Relaxed structures: PtNiTe2

One point defect at a time was put into PtNiTe2: Pt-on-Ni antisite; Te-on-Pt antisite. The perfect cell has 36 atoms. Its lattice was held, and the atoms relaxed.

A neutral Pt-on-Ni antisite in PtNiTe2 (P-3m1), 36-atom cell, relaxed in PBE (VASP):
{"group": "R-3m", "cell": {"a": 12.519, "c": 16.262}, "sites": [["Ni", "6c", 0, 0, 0.1645], ["Ni", "18g", 0, 0.3361, 0.5], ["Pt", "3a", 0, 0, 0], ["Pt", "3b", 0, 0, 0.5], ["Pt", "6c", 0, 0, 0.3275], ["Pt", "18f", 0, 0.3337, 0], ["Te", "18h", 0.107, 0.5535, 0.2477], ["Te", "18h", 0.1101, 0.5551, 0.9102], ["Te", "18h", 0.111, 0.2219, 0.9111]]}

A neutral Te-on-Pt antisite in PtNiTe2 (P-3m1), 36-atom cell, relaxed in PBE (VASP):
{"group": "R-3m", "cell": {"a": 12.519, "c": 16.262}, "sites": [["Ni", "3b", 0, 0, 0.5], ["Ni", "6c", 0, 0, 0.1669], ["Ni", "18g", 0, 0.3301, 0.5], ["Pt", "6c", 0, 0, 0.3322], ["Pt", "18f", 0, 0.335, 0], ["Te", "3a", 0, 0, 0], ["Te", "18h", 0.0968, 0.5484, 0.5722], ["Te", "18h", 0.1101, 0.2201, 0.5777], ["Te", "18h", 0.1107, 0.5553, 0.9119]]}
